Relaxed structures: ZrTiN2

In ZrTiN2, every Ti atom was replaced by V or Hf. Each began in the structure of ZrTiN2, and the atoms and the lattice relaxed within its symmetry.

ZrVN2 (P-6m2), relaxed in PBEsol (Quantum ESPRESSO):
{"group": "P-6m2", "cell": {"a": 2.949, "c": 5.317}, "sites": [["N", "2h", "1/3", "2/3", 0.2722], ["V", "1f", "2/3", "1/3", 0.5], ["Zr", "1a", 0, 0, 0]]}

ZrHfN2 (P-6m2), held on the lattice of ZrTiN2, relaxed in PBEsol (Quantum ESPRESSO):
{"group": "P-6m2", "cell": {"a": 3.046, "c": 5.252}, "sites": [["Hf", "1f", "2/3", "1/3", 0.5], ["N", "2h", "1/3", "2/3", 0.253], ["Zr", "1a", 0, 0, 0]]}
